Computed properties of Ba2ScSe4 (I4/mmm)

Ba2ScSe4 was built from Ba2ScO4 (I4/mmm) by replacing O by Se.

VASP relaxed the cell in r2SCAN, with PBE PAW potentials (Sc_sv, Se, Ba_sv_GW), a 520 eV cutoff, Gaussian smearing of 0.1 eV. A copy was also relaxed with PBEsol (Quantum ESPRESSO), the machine-learned potential SevenNet-l3i5 and TM (VASP).

Computing times, on virtual CPUs of a shared Intel Xeon server
Method | k-points | One run
r2SCAN (VASP) | 8×8×8 | not given
PBEsol (Quantum ESPRESSO) | 8×8×8 | 2.1 min on 6 CPUs
r2SCAN+rVV10 (VASP) | 8×8×8 | not given
TM (VASP) | 8×8×8 | not given
SevenNet-l3i5 | n/a | under 1 s on 1 CPU
One run is the wall time to compute the 7-atom cell from scratch, at fixed geometry with those k-points, plus any analysis of its bands, orbitals and charges, which differs between methods.

TM is Tao and Mo's meta-GGA, which comes from an expansion of the density matrix. The density of states is a broadened average over interpolated bands, and can be 20% or more from the value at the Fermi level itself. A review of the runs doubts the density of states, as the average over energy may be far from the value at the Fermi level itself, and can even change the other way.

The crystal is tetragonal (I4/mmm). Its primitive cell in fractional coordinates:
a, b, c = 5.166, 5.166, 8.984 Å; α, β, γ = 106.71°, 106.71°, 90°
Se 0 0.5 0
Se 0.5 0 0
Se 0.834 0.834 0.6681
Se 0.166 0.166 0.3319
Sc 0 0 0
Ba 0.6392 0.6392 0.2783
Ba 0.3608 0.3608 0.7217

Formation energy (eV/atom): r2SCAN gives −1.979, PBEsol gives −1.712, SevenNet-l3i5 gives −1.734, TM gives −1.791
Volume per atom (Å³): r2SCAN gives 31.29, PBEsol gives 29.94, SevenNet-l3i5 gives 31.87, TM gives 30.62
Bulk modulus (GPa): SevenNet-l3i5 gives 38
Density of states at E_F (states/eV per atom): r2SCAN gives 1.03, PBEsol gives 0.99, TM gives 1.03

It has no band gap in r2SCAN, and the states at the Fermi level are mainly Se p. The hybrid HSE06 in the program VASP has no result, as it failed a test of convergence.

At 0 K, SevenNet-l3i5 finds it unstable, with imaginary vibration in a supercell of 56 atoms (down to 30i cm⁻¹).